Relaxed structures: NaLiTa2S4

In NaLiTa2S4, every Ta atom was replaced by V or Nb. Each began in the structure of NaLiTa2S4, and the atoms and the lattice relaxed within its symmetry.

NaLiTa2S4 (P-3m1), relaxed in LDA (VASP):
{"group": "P-3m1", "cell": {"a": 3.317, "c": 13.359}, "sites": [["Li", "1b", 0, 0, 0.5], ["Na", "1a", 0, 0, 0], ["S", "2d", "1/3", "2/3", 0.1473], ["S", "2d", "1/3", "2/3", 0.3799], ["Ta", "2c", 0, 0, 0.2634]]}

NaLiTa2S4 (P-3m1), relaxed in optB88-vdW (SIESTA):
{"group": "P-3m1", "cell": {"a": 3.387, "c": 13.606}, "sites": [["Li", "1b", 0, 0, 0.5], ["Na", "1a", 0, 0, 0], ["S", "2d", "1/3", "2/3", 0.147], ["S", "2d", "1/3", "2/3", 0.3785], ["Ta", "2c", 0, 0, 0.2625]]}

NaLiNb2S4 (P-3m1), relaxed in LDA (VASP):
{"group": "P-3m1", "cell": {"a": 3.343, "c": 13.329}, "sites": [["Li", "1b", 0, 0, 0.5], ["Na", "1a", 0, 0, 0], ["Nb", "2c", 0, 0, 0.2634], ["S", "2d", "1/3", "2/3", 0.1468], ["S", "2d", "1/3", "2/3", 0.3805]]}

NaLiNb2S4 (P-3m1), relaxed in optB88-vdW (SIESTA):
{"group": "P-3m1", "cell": {"a": 3.407, "c": 13.59}, "sites": [["Li", "1b", 0, 0, 0.5], ["Na", "1a", 0, 0, 0], ["Nb", "2c", 0, 0, 0.2625], ["S", "2d", "1/3", "2/3", 0.1466], ["S", "2d", "1/3", "2/3", 0.3788]]}
